Crystal record: Cs3CuAgI (P4/mmm)

Cs3CuAgI was built from Cs3Au2I (P4/mmm) by replacing Au by Cu, then making a 1 + 1 superlattice of Cu and Ag (110) planes (on the ordered crystal's own axes).

How was it computed?
VASP relaxed the cell in r2SCAN, with PBE PAW potentials (Cu, Ag, I, Cs_sv), a 500 eV cutoff, Gaussian smearing of 0.02 eV. That geometry also served for the hybrid HSE06 (VASP). A copy was also relaxed with PBEsol (VASP).

Computing times, on virtual CPUs of a shared Intel Xeon server
Method | k-points | One run
r2SCAN (VASP) | 4×4×2 | not given
r2SCAN (GPAW) | 4×4×2 | 9.6 min on 8 CPUs
PBEsol (VASP) | 4×4×2 | not given
MS0 (VASP) | 4×4×2 | not given
LAK (VASP) | 4×4×2 | not given
r2SCAN0 (VASP) | 2×2×1 | not given
HSE06 (VASP) | 2×2×1 | not given
One run is the wall time to compute the 12-atom cell from scratch, at fixed geometry with those k-points, plus any analysis of its bands, orbitals and charges, which differs between methods.

Spin-orbit coupling is left out of the properties listed below, though the crystal holds I. The formation energy's elemental references include the I2 molecule.

Where are the atoms?
data_Cs3CuAgI
_symmetry_space_group_name_H-M 'P4/mmm'
_symmetry_Int_Tables_number 123
_cell_length_a 6.487
_cell_length_b 6.487
_cell_length_c 12.858
_cell_angle_alpha 90
_cell_angle_beta 90
_cell_angle_gamma 90
loop_
_atom_site_label
_atom_site_fract_x
_atom_site_fract_y
_atom_site_fract_z
I1 0.5 0.5 0.5
I2 0 0 0.5
Cs1 0 0.5 0
Cs2 0 0.5 0.3212
Ag1 0.5 0.5 0.1485
Cu1 0 0 0.0965

What does the calculation predict?
Property | Method and value
Band gap (eV) | r2SCAN gives 0.18, HSE06 gives 0.07, PBEsol gives 0.00
Formation energy (eV/atom) | r2SCAN gives −0.424, PBEsol gives −0.313
Volume per atom (Å³) | r2SCAN gives 45.09, PBEsol gives 41.53

r2SCAN0 typically makes a semiconductor's gap 0.7 eV too wide. The hybrid r2SCAN0 in the program VASP disagrees on the band gap, giving 0.90 eV.

What is known of its stability?
At 0 K, the machine-learned potential MACE-MPA-0 finds a vibration that is very soft or unstable.